Relaxed structures: LaBiO2Se

In LaBiO2Se, a fraction x of the Se atoms was replaced by S. Every composition used one cell of 10 atoms with 2 of these sites, and the atoms and the lattice relaxed.

LaBiO2Se (P21/m), relaxed in LDA (VASP):
{"group": "P2_1/m", "cell": {"a": 6.723, "b": 4.036, "c": 7.782, "beta": 107.07}, "sites": [["Bi", "2e", 0.1945, 0.75, 0.9362], ["La", "2e", 0.1872, 0.75, 0.416], ["O", "2e", 0.0052, 0.75, 0.631], ["O", "2e", 0.0209, 0.25, 0.8868], ["Se", "2e", 0.4406, 0.25, 0.2422]]}

LaBiO2Se (P21/m), relaxed in MS-B86bl (VASP):
{"group": "P2_1/m", "cell": {"a": 6.889, "b": 4.119, "c": 7.916, "beta": 107.49}, "sites": [["Bi", "2e", 0.1925, 0.75, 0.9396], ["La", "2e", 0.1837, 0.75, 0.4168], ["O", "2e", 0.0032, 0.75, 0.6297], ["O", "2e", 0.0198, 0.25, 0.8874], ["Se", "2e", 0.4407, 0.25, 0.2406]]}

La2Bi2O4SeS (Pm), relaxed in PBEsol (our DFT code):
{"group": "Pm", "cell": {"a": 6.666, "b": 4.06, "c": 7.777, "beta": 106.56}, "sites": [["Bi", "1a", 0.8094, 0, 0.0683], ["Bi", "1b", 0.199, 0.5, 0.9326], ["La", "1a", 0.8047, 0, 0.5889], ["La", "1b", 0.1903, 0.5, 0.4196], ["O", "1a", 0.0259, 0, 0.8881], ["O", "1a", 0.991, 0, 0.3683], ["O", "1b", 0.0044, 0.5, 0.6337], ["O", "1b", 0.9784, 0.5, 0.1121], ["S", "1b", 0.5562, 0.5, 0.7458], ["Se", "1a", 0.4407, 0, 0.2427]]}

La2Bi2O4SeS (Pm), relaxed in r2SCAN (our DFT code):
{"group": "Pm", "cell": {"a": 6.731, "b": 4.097, "c": 7.835, "beta": 105.82}, "sites": [["Bi", "1a", 0.8163, 0, 0.0762], ["Bi", "1b", 0.1916, 0.5, 0.9266], ["La", "1a", 0.8021, 0, 0.5907], ["La", "1b", 0.1932, 0.5, 0.4185], ["O", "1a", 0.0262, 0, 0.8902], ["O", "1a", 0.9895, 0, 0.3656], ["O", "1b", 0.0071, 0.5, 0.637], ["O", "1b", 0.9778, 0.5, 0.1102], ["S", "1b", 0.5525, 0.5, 0.7375], ["Se", "1a", 0.4437, 0, 0.2476]]}

La2Bi2O4SeS (Pm), relaxed in LDA (VASP):
{"group": "Pm", "cell": {"a": 6.619, "b": 4.023, "c": 7.727, "beta": 106.69}, "sites": [["Bi", "1a", 0.807, 0, 0.0664], ["Bi", "1b", 0.2008, 0.5, 0.9335], ["La", "1a", 0.8048, 0, 0.5884], ["La", "1b", 0.1901, 0.5, 0.4196], ["O", "1a", 0.0258, 0, 0.8879], ["O", "1a", 0.9905, 0, 0.3681], ["O", "1b", 0.0046, 0.5, 0.6337], ["O", "1b", 0.9786, 0.5, 0.1121], ["S", "1b", 0.5574, 0.5, 0.7478], ["Se", "1a", 0.4402, 0, 0.2425]]}

La2Bi2O4SeS (Pm), relaxed in r2SCAN+D4 (our DFT code):
{"group": "Pm", "cell": {"a": 6.707, "b": 4.08, "c": 7.817, "beta": 105.93}, "sites": [["Bi", "1a", 0.8146, 0, 0.0747], ["Bi", "1b", 0.1934, 0.5, 0.9275], ["La", "1a", 0.8022, 0, 0.5904], ["La", "1b", 0.193, 0.5, 0.4186], ["O", "1a", 0.0266, 0, 0.8901], ["O", "1a", 0.989, 0, 0.3655], ["O", "1b", 0.0073, 0.5, 0.637], ["O", "1b", 0.9776, 0.5, 0.1102], ["S", "1b", 0.5528, 0.5, 0.739], ["Se", "1a", 0.4437, 0, 0.2471]]}

LaBiO2S (P21/m), relaxed in PBEsol (our DFT code):
{"group": "P2_1/m", "cell": {"a": 6.564, "b": 4.047, "c": 7.72, "beta": 106.24}, "sites": [["Bi", "2e", 0.198, 0.75, 0.9305], ["La", "2e", 0.1978, 0.75, 0.4148], ["O", "2e", 0.009, 0.75, 0.6344], ["O", "2e", 0.0268, 0.25, 0.8896], ["S", "2e", 0.4429, 0.25, 0.2537]]}

LaBiO2S (P21/m), relaxed in r2SCAN (our DFT code):
{"group": "P2_1/m", "cell": {"a": 6.625, "b": 4.085, "c": 7.787, "beta": 105.23}, "sites": [["Bi", "2e", 0.1905, 0.75, 0.9223], ["La", "2e", 0.2006, 0.75, 0.4125], ["O", "2e", 0.0111, 0.75, 0.6372], ["O", "2e", 0.0274, 0.25, 0.8913], ["S", "2e", 0.4476, 0.25, 0.2617]]}

LaBiO2S (P21/m), relaxed in LDA (VASP):
{"group": "P2_1/m", "cell": {"a": 6.523, "b": 4.007, "c": 7.671, "beta": 106.52}, "sites": [["Bi", "2e", 0.2004, 0.75, 0.9331], ["La", "2e", 0.1974, 0.75, 0.4155], ["O", "2e", 0.0094, 0.75, 0.6345], ["O", "2e", 0.0263, 0.25, 0.8896], ["S", "2e", 0.4414, 0.25, 0.2517]]}

LaBiO2S (P21/m), relaxed in r2SCAN+D4 (our DFT code):
{"group": "P2_1/m", "cell": {"a": 6.603, "b": 4.068, "c": 7.767, "beta": 105.44}, "sites": [["Bi", "2e", 0.1924, 0.75, 0.9241], ["La", "2e", 0.2003, 0.75, 0.413], ["O", "2e", 0.0115, 0.75, 0.6373], ["O", "2e", 0.0277, 0.25, 0.8915], ["S", "2e", 0.447, 0.25, 0.2603]]}
